Relaxed structures: MoN

In MoN, one Mo atom in 16 (site 1 of 2) was replaced by Al, Sc or Pd. All runs used one cell of 32 atoms, in which the atoms and the lattice relaxed.

Al substituting for Mo (site 1 of 2) in MoN (P63mc), 1 in 16, relaxed in r2SCAN (doubtful: a reported test of magnetic order or of stability may not show what is said of it):
{"group": "P3m1", "cell": {"a": 5.74, "c": 11.195}, "sites": [["Al", "1a", 0, 0, 0.501], ["Mo", "1a", 0, 0, 0.2522], ["Mo", "1a", 0, 0, 0.7476], ["Mo", "1a", 0, 0, 0.9997], ["Mo", "3d", 0.0289, 0.5144, 0.0004], ["Mo", "3d", 0.0327, 0.5164, 0.4986], ["Mo", "3d", 0.5126, 0.0252, 0.2521], ["Mo", "3d", 0.515, 0.0299, 0.7488], ["N", "1b", "1/3", "2/3", 0.3618], ["N", "1b", "1/3", "2/3", 0.8605], ["N", "1c", "2/3", "1/3", 0.1132], ["N", "1c", "2/3", "1/3", 0.6103], ["N", "3d", 0.1611, 0.3222, 0.6225], ["N", "3d", 0.167, 0.334, 0.1304], ["N", "3d", 0.3243, 0.1621, 0.3888], ["N", "3d", 0.3362, 0.1681, 0.8779]]}

Al substituting for Mo (site 1 of 2) in MoN (P63mc), 1 in 16, relaxed in PBEsol (doubtful: a reported test of magnetic order or of stability may not show what is said of it):
{"group": "P3m1", "cell": {"a": 5.678, "c": 11.194}, "sites": [["Al", "1a", 0, 0, 0.4994], ["Mo", "1a", 0, 0, 0.2513], ["Mo", "1a", 0, 0, 0.7469], ["Mo", "1a", 0, 0, 0.999], ["Mo", "3d", 0.0201, 0.51, 0.0007], ["Mo", "3d", 0.0227, 0.5114, 0.4996], ["Mo", "3d", 0.5076, 0.0153, 0.2518], ["Mo", "3d", 0.5101, 0.0202, 0.7495], ["N", "1b", "1/3", "2/3", 0.3665], ["N", "1b", "1/3", "2/3", 0.8648], ["N", "1c", "2/3", "1/3", 0.1169], ["N", "1c", "2/3", "1/3", 0.6147], ["N", "3d", 0.1615, 0.3231, 0.6228], ["N", "3d", 0.1669, 0.3337, 0.1289], ["N", "3d", 0.3266, 0.1633, 0.3847], ["N", "3d", 0.3354, 0.1677, 0.8771]]}

Al substituting for Mo (site 1 of 2) in MoN (P63mc), 1 in 16, relaxed in HSE06 (doubtful: a reported test of magnetic order or of stability may not show what is said of it):
{"group": "P3m1", "cell": {"a": 5.694, "c": 11.14}, "sites": [["Al", "1a", 0, 0, 0.5009], ["Mo", "1a", 0, 0, 0.2518], ["Mo", "1a", 0, 0, 0.7482], ["Mo", "1a", 0, 0, 0.9998], ["Mo", "3d", 0.0297, 0.5148, 0.0006], ["Mo", "3d", 0.034, 0.517, 0.4986], ["Mo", "3d", 0.5127, 0.0254, 0.252], ["Mo", "3d", 0.5155, 0.0309, 0.7492], ["N", "1b", "1/3", "2/3", 0.3624], ["N", "1b", "1/3", "2/3", 0.8611], ["N", "1c", "2/3", "1/3", 0.114], ["N", "1c", "2/3", "1/3", 0.6103], ["N", "3d", 0.1622, 0.3244, 0.6228], ["N", "3d", 0.1668, 0.3335, 0.1297], ["N", "3d", 0.3259, 0.163, 0.3884], ["N", "3d", 0.3367, 0.1684, 0.8775]]}

Sc substituting for Mo (site 1 of 2) in MoN (P63mc), 1 in 16, relaxed in r2SCAN (doubtful: a reported test of magnetic order or of stability may not show what is said of it):
{"group": "P3m1", "cell": {"a": 5.761, "c": 11.256}, "sites": [["Mo", "1a", 0, 0, 0.2502], ["Mo", "1a", 0, 0, 0.7494], ["Mo", "1a", 0, 0, 0.9992], ["Mo", "3d", 0.0283, 0.5141, 0.4997], ["Mo", "3d", 0.0298, 0.5149, 0.0007], ["Mo", "3d", 0.5139, 0.0278, 0.7509], ["Mo", "3d", 0.5151, 0.0303, 0.2502], ["N", "1b", "1/3", "2/3", 0.3623], ["N", "1b", "1/3", "2/3", 0.8635], ["N", "1c", "2/3", "1/3", 0.1121], ["N", "1c", "2/3", "1/3", 0.6133], ["N", "3d", 0.1664, 0.3327, 0.1283], ["N", "3d", 0.1687, 0.3374, 0.6307], ["N", "3d", 0.3341, 0.167, 0.8791], ["N", "3d", 0.3396, 0.1698, 0.3783], ["Sc", "1a", 0, 0, 0.5013]]}

Sc substituting for Mo (site 1 of 2) in MoN (P63mc), 1 in 16, relaxed in PBEsol (doubtful: a reported test of magnetic order or of stability may not show what is said of it):
{"group": "P3m1", "cell": {"a": 5.696, "c": 11.242}, "sites": [["Mo", "1a", 0, 0, 0.2501], ["Mo", "1a", 0, 0, 0.7482], ["Mo", "1a", 0, 0, 0.9988], ["Mo", "3d", 0.0152, 0.5076, 0.5004], ["Mo", "3d", 0.0208, 0.5104, 0.0009], ["Mo", "3d", 0.5088, 0.0176, 0.7511], ["Mo", "3d", 0.5093, 0.0186, 0.2503], ["N", "1b", "1/3", "2/3", 0.3676], ["N", "1b", "1/3", "2/3", 0.8668], ["N", "1c", "2/3", "1/3", 0.1161], ["N", "1c", "2/3", "1/3", 0.6179], ["N", "3d", 0.1664, 0.3329, 0.1269], ["N", "3d", 0.1684, 0.3368, 0.6293], ["N", "3d", 0.3337, 0.1669, 0.8782], ["N", "3d", 0.3391, 0.1695, 0.376], ["Sc", "1a", 0, 0, 0.5001]]}

Sc substituting for Mo (site 1 of 2) in MoN (P63mc), 1 in 16, relaxed in HSE06 (doubtful: a reported test of magnetic order or of stability may not show what is said of it):
{"group": "P3m1", "cell": {"a": 5.719, "c": 11.185}, "sites": [["Mo", "1a", 0, 0, 0.2496], ["Mo", "1a", 0, 0, 0.7498], ["Mo", "1a", 0, 0, 0.9991], ["Mo", "3d", 0.0283, 0.5142, 0.4999], ["Mo", "3d", 0.0308, 0.5154, 0.0008], ["Mo", "3d", 0.5143, 0.0287, 0.7511], ["Mo", "3d", 0.5155, 0.031, 0.2503], ["N", "1b", "1/3", "2/3", 0.363], ["N", "1b", "1/3", "2/3", 0.8641], ["N", "1c", "2/3", "1/3", 0.1123], ["N", "1c", "2/3", "1/3", 0.6144], ["N", "3d", 0.166, 0.3321, 0.1277], ["N", "3d", 0.169, 0.338, 0.6307], ["N", "3d", 0.3341, 0.167, 0.8786], ["N", "3d", 0.3408, 0.1704, 0.378], ["Sc", "1a", 0, 0, 0.5011]]}

Pd substituting for Mo (site 1 of 2) in MoN (P63mc), 1 in 16, relaxed in r2SCAN (doubtful: a reported test of magnetic order or of stability may not show what is said of it):
{"group": "P3m1", "cell": {"a": 5.762, "c": 11.291}, "sites": [["Mo", "1a", 0, 0, 0.2442], ["Mo", "1a", 0, 0, 0.7434], ["Mo", "1a", 0, 0, 0.9947], ["Mo", "3d", 0.0308, 0.5154, 0.0016], ["Mo", "3d", 0.0314, 0.5157, 0.5034], ["Mo", "3d", 0.5135, 0.027, 0.7534], ["Mo", "3d", 0.5162, 0.0325, 0.2508], ["N", "1b", "1/3", "2/3", 0.3622], ["N", "1b", "1/3", "2/3", 0.8654], ["N", "1c", "2/3", "1/3", 0.1116], ["N", "1c", "2/3", "1/3", 0.6128], ["N", "3d", 0.1645, 0.329, 0.1265], ["N", "3d", 0.1733, 0.3466, 0.6365], ["N", "3d", 0.3325, 0.1662, 0.8807], ["N", "3d", 0.3599, 0.18, 0.3761], ["Pd", "1a", 0, 0, 0.4837]]}

Pd substituting for Mo (site 1 of 2) in MoN (P63mc), 1 in 16, relaxed in PBEsol (doubtful: a reported test of magnetic order or of stability may not show what is said of it):
{"group": "P3m1", "cell": {"a": 5.704, "c": 11.264}, "sites": [["Mo", "1a", 0, 0, 0.2442], ["Mo", "1a", 0, 0, 0.7434], ["Mo", "1a", 0, 0, 0.9949], ["Mo", "3d", 0.0236, 0.5118, 0.0017], ["Mo", "3d", 0.0243, 0.5121, 0.5032], ["Mo", "3d", 0.5104, 0.0208, 0.7533], ["Mo", "3d", 0.5115, 0.023, 0.251], ["N", "1b", "1/3", "2/3", 0.3648], ["N", "1b", "1/3", "2/3", 0.8673], ["N", "1c", "2/3", "1/3", 0.114], ["N", "1c", "2/3", "1/3", 0.6153], ["N", "3d", 0.1648, 0.3295, 0.1261], ["N", "3d", 0.1728, 0.3456, 0.6352], ["N", "3d", 0.3329, 0.1664, 0.8801], ["N", "3d", 0.3582, 0.1791, 0.3751], ["Pd", "1a", 0, 0, 0.4838]]}

Pd substituting for Mo (site 1 of 2) in MoN (P63mc), 1 in 16, relaxed in HSE06 (doubtful: a reported test of magnetic order or of stability may not show what is said of it):
{"group": "P3m1", "cell": {"a": 5.719, "c": 11.216}, "sites": [["Mo", "1a", 0, 0, 0.2442], ["Mo", "1a", 0, 0, 0.7437], ["Mo", "1a", 0, 0, 0.9948], ["Mo", "3d", 0.0313, 0.5157, 0.0017], ["Mo", "3d", 0.0316, 0.5158, 0.5036], ["Mo", "3d", 0.5136, 0.0272, 0.7538], ["Mo", "3d", 0.5166, 0.0332, 0.251], ["N", "1b", "1/3", "2/3", 0.3628], ["N", "1b", "1/3", "2/3", 0.8659], ["N", "1c", "2/3", "1/3", 0.112], ["N", "1c", "2/3", "1/3", 0.6137], ["N", "3d", 0.1642, 0.3285, 0.1259], ["N", "3d", 0.1741, 0.3481, 0.636], ["N", "3d", 0.3318, 0.1659, 0.8802], ["N", "3d", 0.3622, 0.1811, 0.3763], ["Pd", "1a", 0, 0, 0.4829]]}
